Monoclinic Fe4Sn5Si3 from first principles

Fe4Sn5Si3 was built from FeGe2 (I4/mcm) by relaxing it anew from a structure of space group P42/mnm, then replacing 37.5% of the Ge by Si in an ordered pattern, then replacing Ge by Sn.

Structure relaxed by PBEsol in our DFT code. Also run on that structure: r2SCAN (VASP). Relaxed separately: the machine-learned potential MACE-MPA-0.

Computing times, on virtual CPUs of a shared AMD EPYC server
Method | k-points | One run
PBEsol (our DFT code) | 7×6×6 | 2.1 min on 1 CPU
r2SCAN (VASP) | 7×6×6 | not given
HSE06 (our DFT code) | 4×3×3 | 86 s on 2 CPUs
HISS (our DFT code) | 4×3×3 | 1.9 min on 2 CPUs
MACE-MPA-0 | n/a | under 1 s on 1 CPU
One run is the wall time to compute the 12-atom cell from scratch, at fixed geometry with those k-points, plus any analysis of its bands, orbitals and charges, which differs between methods.

The properties listed below are for a state with no moment on Fe. The density of states is a broadened average over interpolated bands, and can be 20% or more from the value at the Fermi level itself. A review of the runs doubts the density of states, as the average over energy may be far from the value at the Fermi level itself, and can even change the other way.

Formation energy (eV/atom): PBEsol gives 0.000, MACE-MPA-0 gives 0.081
Volume per atom (Å³): PBEsol gives 18.35, MACE-MPA-0 gives 19.03
Density of states within 0.4 eV of E_F (states/eV per atom): PBEsol gives 0.47, r2SCAN gives 0.27

It has no band gap in PBEsol, and the states at the Fermi level are mainly Fe d.

At 0 K, MACE-MPA-0 finds a vibration that is very soft or unstable.

data_Fe4Sn5Si3
_symmetry_space_group_name_H-M 'C2'
_symmetry_Int_Tables_number 5
_cell_length_a 10.347
_cell_length_b 8.652
_cell_length_c 6.053
_cell_angle_alpha 90
_cell_angle_beta 125.62
_cell_angle_gamma 90
loop_
_atom_site_label
_atom_site_fract_x
_atom_site_fract_y
_atom_site_fract_z
Fe1 0.0249 0.0093 0.2604
Fe2 0 0.479 0
Fe3 0 0.5047 0.5
Sn1 0.2682 0.0019 0.0219
Si1 0.2073 0.4981 0.4579
Si2 0 0.2149 0
Sn2 0 0.2257 0.5
Sn3 0 0.7709 0
Sn4 0 0.7862 0.5